Relaxed structures: YAlO3

The outermost plane of O on both faces of a (11-20) film of YAlO3 was replaced by S or Se. The film has 40 atoms in its cell. They relaxed, at the in-plane lattice that an earlier step gave it.

A (11-20) film of YAlO3, about 11 Å thick, relaxed in PBE (Quantum ESPRESSO):
40
Lattice="5.239 0 0 -0.1332 7.4548 0 0 0 23.2034" pbc="T T F"
O 0.827 3.805 6.66
O 4.212 7.378 6.66
O 2.586 1.864 7.253
Y -0.033 1.864 7.42
Y -0.1 5.591 7.601
Al 2.821 0.07 7.684
Al 2.352 3.657 7.684
O 2.52 5.591 7.784
O 1.101 0.201 8.582
O 4.071 3.526 8.582
O 3.67 0.175 9.305
O 1.502 3.552 9.305
O -0.1 5.591 9.898
Y 2.52 5.591 10.169
Y 2.586 1.864 10.331
Al 5.141 3.739 10.263
Al -0.102 7.443 10.263
O -0.033 1.864 10.597
O 3.556 3.945 11.291
O 1.483 7.237 11.291
O 0.937 3.945 11.913
O 4.102 7.237 11.913
O 2.586 1.864 12.606
Y -0.033 1.864 12.872
Al 2.521 3.739 12.94
Al 2.518 7.443 12.94
Y -0.1 5.591 13.035
O 2.52 5.591 13.306
O 1.051 0.175 13.899
O 4.122 3.552 13.899
O 3.721 0.201 14.621
O 1.452 3.526 14.621
O -0.1 5.591 15.42
Al 0.201 0.07 15.519
Al 4.971 3.657 15.519
Y 2.52 5.591 15.603
Y 2.586 1.864 15.783
O -0.033 1.864 15.95
O 3.446 3.805 16.543
O 1.593 7.378 16.543

A (11-20) film of YAlO3, about 11 Å thick, with S for the outermost O, relaxed in PBE (Quantum ESPRESSO):
40
Lattice="5.239 0 0 -0.1332 7.4548 0 0 0 22.8666" pbc="T T F"
S 0.997 3.807 5.816
S 4.042 7.375 5.816
Y -0.033 1.864 7.311
O 2.586 1.864 7.523
Y -0.1 5.591 7.477
Al 2.7 0.025 7.584
Al 2.472 3.702 7.584
O 2.52 5.591 7.758
O 0.973 0.08 8.353
O 4.199 3.647 8.353
O 3.64 0.087 9.16
O 1.533 3.64 9.16
O -0.1 5.591 9.914
Y 2.586 1.864 10.145
Al 5.168 3.732 10.106
Y 2.52 5.591 10.088
Al -0.129 7.451 10.106
O -0.033 1.864 10.306
O 3.555 3.837 11.093
O 1.484 7.345 11.093
O 0.936 3.837 11.774
O 4.103 7.345 11.774
O 2.586 1.864 12.56
Y -0.033 1.864 12.722
Al 2.548 3.732 12.761
Y -0.1 5.591 12.778
Al 2.491 7.451 12.761
O 2.52 5.591 12.953
O 1.02 0.087 13.707
O 4.152 3.64 13.707
O 3.593 0.08 14.514
O 1.58 3.647 14.514
O -0.1 5.591 15.109
Al 0.08 0.025 15.283
O -0.033 1.864 15.343
Al 5.092 3.702 15.283
Y 2.52 5.591 15.39
Y 2.586 1.864 15.556
S 3.617 3.807 17.05
S 1.422 7.375 17.05

A (11-20) film of YAlO3, about 11 Å thick, with Se for the outermost O, relaxed in PBE (Quantum ESPRESSO):
40
Lattice="5.239 0 0 -0.1332 7.4548 0 0 0 22.8666" pbc="T T F"
Se 1.028 3.785 5.639
Se 4.011 7.397 5.639
Y -0.033 1.864 7.356
Y -0.1 5.591 7.47
Al 2.681 0.017 7.592
O 2.586 1.864 7.611
Al 2.492 3.71 7.592
O 2.52 5.591 7.763
O 0.956 0.055 8.348
O 4.216 3.673 8.348
O 3.635 0.062 9.164
O 1.537 3.665 9.164
O -0.1 5.591 9.962
Y 2.586 1.864 10.138
Al -0.067 3.731 10.109
Y 2.52 5.591 10.103
Al -0.133 7.451 10.109
O -0.033 1.864 10.256
O 3.554 3.809 11.089
O 1.485 7.373 11.089
O 0.935 3.809 11.778
O 4.104 7.373 11.778
O 2.586 1.864 12.61
Y -0.033 1.864 12.729
Al 2.553 3.731 12.758
Y -0.1 5.591 12.763
Al 2.487 7.451 12.758
O 2.52 5.591 12.905
O 1.016 0.062 13.703
O 4.157 3.665 13.703
O 3.575 0.055 14.519
O 1.597 3.673 14.519
O -0.1 5.591 15.104
Al 0.061 0.017 15.275
O -0.033 1.864 15.255
Al 5.111 3.71 15.275
Y 2.52 5.591 15.396
Y 2.586 1.864 15.511
Se 3.648 3.785 17.227
Se 1.391 7.397 17.227
